Relaxed structures: TaTe4

In TaTe4, one Ta atom in 6 was replaced by Mn or In. All runs used one cell of 30 atoms, in which the atoms and the lattice relaxed.

Mn substituting for Ta in TaTe4 (C2/c), 1 in 6, spin-polarized, relaxed in PBEsol:
{"group": "C2", "cell": {"a": 16.241, "b": 9.208, "c": 11.6, "beta": 92.97}, "sites": [["Mn", "2a", 0, 0.747, 0], ["Ta", "2b", 0, 0.2469, 0.5], ["Ta", "4c", 0.1575, 0.249, 0.3397], ["Ta", "4c", 0.1828, 0.7531, 0.8161], ["Te", "4c", 0.003, 0.3393, 0.7356], ["Te", "4c", 0.0125, 0.6597, 0.7641], ["Te", "4c", 0.0483, 0.0099, 0.3594], ["Te", "4c", 0.0568, 0.9718, 0.8515], ["Te", "4c", 0.1113, 0.4858, 0.4782], ["Te", "4c", 0.1152, 0.5322, 0.9695], ["Te", "4c", 0.1613, 0.8416, 0.0577], ["Te", "4c", 0.1619, 0.1618, 0.0982], ["Te", "4c", 0.1632, 0.1578, 0.5739], ["Te", "4c", 0.1764, 0.8397, 0.5859], ["Te", "4c", 0.2102, 0.4894, 0.1952], ["Te", "4c", 0.2269, 0.5119, 0.6862]]}

In substituting for Ta in TaTe4 (C2/c), 1 in 6, relaxed in PBEsol:
{"group": "C2", "cell": {"a": 16.408, "b": 9.199, "c": 11.753, "beta": 93.95}, "sites": [["In", "2a", 0, 0.7428, 0], ["Ta", "2b", 0, 0.2418, 0.5], ["Ta", "4c", 0.1544, 0.2499, 0.3426], ["Ta", "4c", 0.1869, 0.7572, 0.8077], ["Te", "4c", 0.0069, 0.3334, 0.7326], ["Te", "4c", 0.0184, 0.6471, 0.7443], ["Te", "4c", 0.0471, 0.0075, 0.3581], ["Te", "4c", 0.0648, 0.9731, 0.846], ["Te", "4c", 0.109, 0.4843, 0.4802], ["Te", "4c", 0.128, 0.5308, 0.9565], ["Te", "4c", 0.1603, 0.1681, 0.1021], ["Te", "4c", 0.1633, 0.1565, 0.5731], ["Te", "4c", 0.1763, 0.8555, 0.052], ["Te", "4c", 0.1803, 0.8403, 0.5805], ["Te", "4c", 0.204, 0.4907, 0.1987], ["Te", "4c", 0.2308, 0.5132, 0.6832]]}
